Relaxed structures: Y5Rh2Au

In Y5Rh2Au, one Au atom in 4 was replaced by Pd, Cd or In. All runs used one cell of 32 atoms, in which the atoms and the lattice relaxed.

Pd substituting for Au in Y5Rh2Au (Fmmm), 1 in 4, relaxed in r2SCAN:
{"group": "C222", "cell": {"a": 10.689, "b": 13.63, "c": 10.668}, "sites": [["Au", "2b", 0, 0.5, 0], ["Au", "2c", 0, 0.5, 0.5], ["Au", "2d", 0, 0, 0.5], ["Pd", "2a", 0, 0, 0], ["Rh", "4k", 0.25, 0.25, 0.1147], ["Rh", "4k", 0.25, 0.25, 0.3842], ["Rh", "8l", 0.1151, 0.2516, 0.7503], ["Y", "4g", 0, 0.2579, 0], ["Y", "4h", 0, 0.249, 0.5], ["Y", "8l", 0.0823, 0.1117, 0.2464], ["Y", "8l", 0.0866, 0.3909, 0.2519], ["Y", "8l", 0.2442, 0.1104, 0.9158], ["Y", "8l", 0.2496, 0.1107, 0.5846]]}

Pd substituting for Au in Y5Rh2Au (Fmmm), 1 in 4, relaxed in PBEsol:
{"group": "C222", "cell": {"a": 10.592, "b": 13.381, "c": 10.578}, "sites": [["Au", "2b", 0, 0.5, 0], ["Au", "2c", 0, 0.5, 0.5], ["Au", "2d", 0, 0, 0.5], ["Pd", "2a", 0, 0, 0], ["Rh", "4k", 0.25, 0.25, 0.1148], ["Rh", "4k", 0.25, 0.25, 0.3843], ["Rh", "8l", 0.1152, 0.2515, 0.7503], ["Y", "4g", 0, 0.2573, 0], ["Y", "4h", 0, 0.2493, 0.5], ["Y", "8l", 0.0827, 0.1113, 0.2465], ["Y", "8l", 0.087, 0.391, 0.2516], ["Y", "8l", 0.2443, 0.1101, 0.9155], ["Y", "8l", 0.2494, 0.1105, 0.5851]]}

Pd substituting for Au in Y5Rh2Au (Fmmm), 1 in 4, relaxed in HISS:
{"group": "C222", "cell": {"a": 10.702, "b": 13.746, "c": 10.672}, "sites": [["Au", "2b", 0, 0.5, 0], ["Au", "2c", 0, 0.5, 0.5], ["Au", "2d", 0, 0, 0.5], ["Pd", "2a", 0, 0, 0], ["Rh", "4k", 0.25, 0.25, 0.1124], ["Rh", "4k", 0.25, 0.25, 0.3849], ["Rh", "8l", 0.1136, 0.2523, 0.7509], ["Y", "4g", 0, 0.26, 0], ["Y", "4h", 0, 0.2504, 0.5], ["Y", "8l", 0.0816, 0.1135, 0.2465], ["Y", "8l", 0.0878, 0.3911, 0.2523], ["Y", "8l", 0.243, 0.1113, 0.9154], ["Y", "8l", 0.249, 0.1116, 0.5843]]}

Pd substituting for Au in Y5Rh2Au (Fmmm), 1 in 4, relaxed in HSE06:
{"group": "C222", "cell": {"a": 10.702, "b": 13.685, "c": 10.67}, "sites": [["Au", "2b", 0, 0.5, 0], ["Au", "2c", 0, 0.5, 0.5], ["Au", "2d", 0, 0, 0.5], ["Pd", "2a", 0, 0, 0], ["Rh", "4k", 0.25, 0.25, 0.1131], ["Rh", "4k", 0.25, 0.25, 0.385], ["Rh", "8l", 0.114, 0.2522, 0.7506], ["Y", "4g", 0, 0.2602, 0], ["Y", "4h", 0, 0.2492, 0.5], ["Y", "8l", 0.0817, 0.1133, 0.2458], ["Y", "8l", 0.0876, 0.3908, 0.2526], ["Y", "8l", 0.2427, 0.1114, 0.9155], ["Y", "8l", 0.2494, 0.1116, 0.5845]]}

Cd substituting for Au in Y5Rh2Au (Fmmm), 1 in 4, relaxed in r2SCAN:
{"group": "C222", "cell": {"a": 10.769, "b": 13.586, "c": 10.759}, "sites": [["Au", "2b", 0, 0.5, 0], ["Au", "2c", 0, 0.5, 0.5], ["Au", "2d", 0, 0, 0.5], ["Cd", "2a", 0, 0, 0], ["Rh", "4k", 0.25, 0.25, 0.1144], ["Rh", "4k", 0.25, 0.25, 0.3865], ["Rh", "8l", 0.1139, 0.2493, 0.7491], ["Y", "4g", 0, 0.2446, 0], ["Y", "4h", 0, 0.2526, 0.5], ["Y", "8l", 0.0839, 0.3885, 0.2487], ["Y", "8l", 0.0878, 0.1113, 0.2564], ["Y", "8l", 0.2428, 0.3878, 0.9136], ["Y", "8l", 0.2499, 0.1108, 0.5853]]}

Cd substituting for Au in Y5Rh2Au (Fmmm), 1 in 4, relaxed in PBEsol:
{"group": "C222", "cell": {"a": 10.671, "b": 13.332, "c": 10.671}, "sites": [["Au", "2b", 0, 0.5, 0], ["Au", "2c", 0, 0.5, 0.5], ["Au", "2d", 0, 0, 0.5], ["Cd", "2a", 0, 0, 0], ["Rh", "4k", 0.25, 0.25, 0.1145], ["Rh", "4k", 0.25, 0.25, 0.3861], ["Rh", "8l", 0.1142, 0.2489, 0.7494], ["Y", "4g", 0, 0.2454, 0], ["Y", "4h", 0, 0.2514, 0.5], ["Y", "8l", 0.0841, 0.3886, 0.2492], ["Y", "8l", 0.0882, 0.1109, 0.2559], ["Y", "8l", 0.2431, 0.3882, 0.9131], ["Y", "8l", 0.2494, 0.3894, 0.5857]]}

Cd substituting for Au in Y5Rh2Au (Fmmm), 1 in 4, relaxed in HISS:
{"group": "C222", "cell": {"a": 10.769, "b": 13.721, "c": 10.759}, "sites": [["Au", "2b", 0, 0.5, 0], ["Au", "2c", 0, 0.5, 0.5], ["Au", "2d", 0, 0, 0.5], ["Cd", "2a", 0, 0, 0], ["Rh", "4k", 0.25, 0.25, 0.1138], ["Rh", "4k", 0.25, 0.25, 0.3878], ["Rh", "8l", 0.1129, 0.2494, 0.7486], ["Y", "4g", 0, 0.2431, 0], ["Y", "4h", 0, 0.2542, 0.5], ["Y", "8l", 0.0833, 0.3878, 0.2476], ["Y", "8l", 0.0877, 0.1121, 0.2572], ["Y", "8l", 0.2419, 0.3868, 0.9141], ["Y", "8l", 0.249, 0.1113, 0.5851]]}

Cd substituting for Au in Y5Rh2Au (Fmmm), 1 in 4, relaxed in HSE06:
{"group": "C222", "cell": {"a": 10.776, "b": 13.653, "c": 10.762}, "sites": [["Au", "2b", 0, 0.5, 0], ["Au", "2c", 0, 0.5, 0.5], ["Au", "2d", 0, 0, 0.5], ["Cd", "2a", 0, 0, 0], ["Rh", "4k", 0.25, 0.25, 0.1138], ["Rh", "4k", 0.25, 0.25, 0.3875], ["Rh", "8l", 0.1131, 0.2493, 0.7489], ["Y", "4g", 0, 0.2435, 0], ["Y", "4h", 0, 0.2535, 0.5], ["Y", "8l", 0.0834, 0.3877, 0.248], ["Y", "8l", 0.0879, 0.1122, 0.2569], ["Y", "8l", 0.2421, 0.3868, 0.9139], ["Y", "8l", 0.2494, 0.1116, 0.5853]]}

In substituting for Au in Y5Rh2Au (Fmmm), 1 in 4, relaxed in r2SCAN:
{"group": "C222", "cell": {"a": 10.772, "b": 13.587, "c": 10.768}, "sites": [["Au", "2b", 0, 0.5, 0], ["Au", "2c", 0, 0.5, 0.5], ["Au", "2d", 0, 0, 0.5], ["In", "2a", 0, 0, 0], ["Rh", "4k", 0.25, 0.25, 0.1149], ["Rh", "4k", 0.25, 0.25, 0.3869], ["Rh", "8l", 0.114, 0.2488, 0.7478], ["Y", "4g", 0, 0.2434, 0], ["Y", "4h", 0, 0.2488, 0.5], ["Y", "8l", 0.0827, 0.3878, 0.2495], ["Y", "8l", 0.0894, 0.1106, 0.2557], ["Y", "8l", 0.2428, 0.3878, 0.9133], ["Y", "8l", 0.248, 0.3893, 0.5853]]}

In substituting for Au in Y5Rh2Au (Fmmm), 1 in 4, relaxed in PBEsol:
{"group": "C222", "cell": {"a": 10.668, "b": 13.354, "c": 10.672}, "sites": [["Au", "2b", 0, 0.5, 0], ["Au", "2c", 0, 0.5, 0.5], ["Au", "2d", 0, 0, 0.5], ["In", "2a", 0, 0, 0], ["Rh", "4k", 0.25, 0.25, 0.1151], ["Rh", "4k", 0.25, 0.25, 0.3866], ["Rh", "8l", 0.1143, 0.2489, 0.7481], ["Y", "4g", 0, 0.2442, 0], ["Y", "4h", 0, 0.2497, 0.5], ["Y", "8l", 0.0834, 0.3882, 0.2495], ["Y", "8l", 0.089, 0.1106, 0.2557], ["Y", "8l", 0.243, 0.3881, 0.9131], ["Y", "8l", 0.2485, 0.3895, 0.5856]]}

In substituting for Au in Y5Rh2Au (Fmmm), 1 in 4, relaxed in HISS:
{"group": "C222", "cell": {"a": 10.775, "b": 13.682, "c": 10.776}, "sites": [["Au", "2b", 0, 0.5, 0], ["Au", "2c", 0, 0.5, 0.5], ["Au", "2d", 0, 0, 0.5], ["In", "2a", 0, 0, 0], ["Rh", "4k", 0.25, 0.25, 0.1148], ["Rh", "4k", 0.25, 0.25, 0.3887], ["Rh", "8l", 0.113, 0.2481, 0.7464], ["Y", "4g", 0, 0.2419, 0], ["Y", "4h", 0, 0.2471, 0.5], ["Y", "8l", 0.0813, 0.3864, 0.2493], ["Y", "8l", 0.0909, 0.1104, 0.2552], ["Y", "8l", 0.2423, 0.3869, 0.9134], ["Y", "8l", 0.247, 0.3889, 0.5852]]}

In substituting for Au in Y5Rh2Au (Fmmm), 1 in 4, relaxed in HSE06:
{"group": "C222", "cell": {"a": 10.779, "b": 13.629, "c": 10.776}, "sites": [["Au", "2b", 0, 0.5, 0], ["Au", "2c", 0, 0.5, 0.5], ["Au", "2d", 0, 0, 0.5], ["In", "2a", 0, 0, 0], ["Rh", "4k", 0.25, 0.25, 0.1146], ["Rh", "4k", 0.25, 0.25, 0.3881], ["Rh", "8l", 0.1131, 0.2482, 0.7471], ["Y", "4g", 0, 0.2424, 0], ["Y", "4h", 0, 0.247, 0.5], ["Y", "8l", 0.0816, 0.3864, 0.2495], ["Y", "8l", 0.0907, 0.1107, 0.2552], ["Y", "8l", 0.2425, 0.3869, 0.9134], ["Y", "8l", 0.2469, 0.3886, 0.5853]]}
